Ba4HF3Cl4 (I-42m)

This crystal was derived from PbFCl (P4/nmm) by replacing Pb by Ba, then replacing 25% of the F by H in an ordered pattern.

We optimised the atoms and lattice with plane-wave PBE in GPAW, keeping the symmetry. We then ran the hybrid PBE0@PBE (GPAW) on the result. For comparison we relaxed it with the machine-learned potential PET-MAD-S 1.6.

Computing times, on virtual CPUs of a shared server
Method | k-points | One run
PBE (GPAW) | 4×4×4 | 4.5 min on 2 CPUs
PBE0@PBE (GPAW) | 2×2×2 | 2.2 min on 2 CPUs
PET-MAD-S 1.6 | n/a | under 1 s on 1 CPU
One run is the wall time to compute the 12-atom cell from scratch, at fixed geometry with those k-points, plus any analysis of its bands, orbitals and charges, which differs between methods.

{"space_group": "I-42m (No. 121)", "abc_angstrom": [6.281, 6.281, 14.645], "angles": [90, 90, 90], "sites": [["H", "2a", 0, 0, 0], ["F", "2b", 0, 0, 0.5], ["F", "4c", 0, 0.5, 0], ["Cl", "8i", 0.2533, 0.2533, 0.3243], ["Ba", "8i", 0.2504, 0.2504, 0.1025]]}

Band gap (eV): PBE gives 4.33, PBE0@PBE gives 6.22
Formation energy (eV/atom): PBE gives −2.861, PET-MAD-S 1.6 gives −3.220
Volume per atom (Å³): PBE gives 24.08, PET-MAD-S 1.6 gives 23.44
Bulk modulus (GPa): PET-MAD-S 1.6 gives 42
Harmonic-mean electron mass (m_e): PBE gives 0.574

In PBE the gap is indirect; the conduction edge is mainly Ba d.

At 0 K, PET-MAD-S 1.6 finds no imaginary vibration in a supercell of 48 atoms.